Orthorhombic MgZnHg2SeTe3 from first principles

This crystal was modelled from MgZn3SeTe3 (Pmm2; itself made from ZnTe by substitution) by replacing 66.7% of the Zn by Hg in an ordered pattern, then rearranging the Hg and Zn atoms into a pattern of space group Aem2.

How was it computed?
The geometry is from HSE06 (VASP, 450 eV cutoff) under symmetry constraints. Values from r2SCAN (VASP) and the machine-learned potential PET-OMat-S follow a separate relaxation.

Computing times, on virtual CPUs of a shared Intel Xeon server
Method | k-points | One run
HSE06 (VASP) | 2×2×2 | 7 min on 8 CPUs
r2SCAN (VASP) | 4×4×3 | 4.1 min on 12 CPUs
SCAN0 (VASP) | 2×2×2 | 4.2 min on 12 CPUs
PET-OMat-S | n/a | under 1 s on 1 CPU
One run is the wall time to compute the 16-atom cell from scratch, at fixed geometry with those k-points, plus any analysis of its bands, orbitals and charges, which differs between methods. Semilocal runs correct the energies, forces and stresses of HSE06 (VASP) for a coarse k-mesh, and a single run's time leaves them out.

Spin-orbit coupling is left out of the properties listed below, though the crystal holds Hg and Te. The HSE06 k-mesh is coarse, which can put its gap about 0.05 eV off.

Where are the atoms?
Orthorhombic, Aem2 (No. 39), with a = 8.913 Å, b = 8.955 Å, c = 12.601 Å
Mg 4b (1/2, 0, 0.2316)
Hg 4c (0.257, 1/4, 0.4993), 4a (0, 0, 0.2575)
Zn 4c (0.265, 1/4, 0.0077)
Se 4c (0.489, 1/4, 0.1258)
Te 4c (0.012, 1/4, 0.1209), 8d (0.736, 0.014, 0.3786)

What is known of its stability?
At 0 K, PET-OMat-S finds no imaginary vibration in a supercell of 64 atoms.

What does the calculation predict?
Band gap (eV): HSE06 gives 1.00, r2SCAN gives 0.61
Formation energy (eV/atom): HSE06 gives −0.598, r2SCAN gives −0.554, PET-OMat-S gives −0.463
Volume per atom (Å³): HSE06 gives 31.43, r2SCAN gives 31.35, PET-OMat-S gives 32.42
Bulk modulus (GPa): PET-OMat-S gives 37

In HSE06 the gap is nearly direct in this ordered cell; the valence edge is mainly Te p; the conduction edge is mainly Te s and Hg s. SCAN0 typically makes a semiconductor's gap 0.7 eV too wide. The hybrid SCAN0 in the program VASP disagrees on the band gap, giving 1.69 eV. vdW-DF2 typically makes a semiconductor's gap 1.0 eV too narrow. VdW-DF2 in the program VASP disagrees on the band gap, giving 0.04 eV.